Computed properties of InGaB2P2Sb2 (P3m1)

This crystal was built from GaBPSb (P3m1; itself made from GaP by substitution) by making a 1 + 1 superlattice of Ga and In (0001) planes (on the ordered crystal's own axes).

How was it computed?
Structure relaxed by LDA in the program VASP. Also run on that structure: the hybrid HSE06@PBE (GPAW) and MS2 (GPAW). Relaxed separately: the machine-learned potential PET-MAD-S 1.6.

Computing times, on virtual CPUs of a shared server
Method | k-points | One run
LDA (VASP) | 8×8×2 | not given
MS2 (GPAW) | 8×8×2 | 5.1 min on 2 CPUs
HSE06@PBE (GPAW) | 4×4×1 | 53 s on 2 CPUs
PET-MAD-S 1.6 | n/a | under 1 s on 1 CPU
One run is the wall time to compute the 8-atom cell from scratch, at fixed geometry with those k-points, plus any analysis of its bands, orbitals and charges, which differs between methods.

The formation energy's elemental references include orthorhombic P.

Where are the atoms?
The crystal is trigonal (P3m1). Its primitive cell in extended XYZ format, in Å:
8
Lattice="3.7817 0 0 -1.8908 3.275 0 0 0 12.783" pbc="T T T"
B 0 2.183 0.057
B 0 2.183 6.649
P 0 2.183 2.018
P 0 2.183 8.626
In 0 0 3.119
Ga 0 0 9.473
Sb 0 0 5.885
Sb 0 0 12.084

In has 3 P at 2.45 and 1 Sb at 2.77 Å; Ga has 3 P at 2.34 and 1 Sb at 2.61 Å; B has 1 P at 1.96 to 1.98 and 3 Sb at 2.31 Å.

What is known of its stability?
At 0 K, PET-MAD-S 1.6 finds no imaginary vibration in a supercell of 32 atoms. In LDA it is unstable against its elements.

What does the calculation predict?
Property | Method and value
Band gap (eV) | LDA gives 0.15, HSE06@PBE gives 0.88, MS2 gives 0.49
Formation energy (eV/atom) | LDA gives 0.072, PET-MAD-S 1.6 gives −0.027
Volume per atom (Å³) | LDA gives 19.79, PET-MAD-S 1.6 gives 20.43
Bulk modulus (GPa) | PET-MAD-S 1.6 gives 82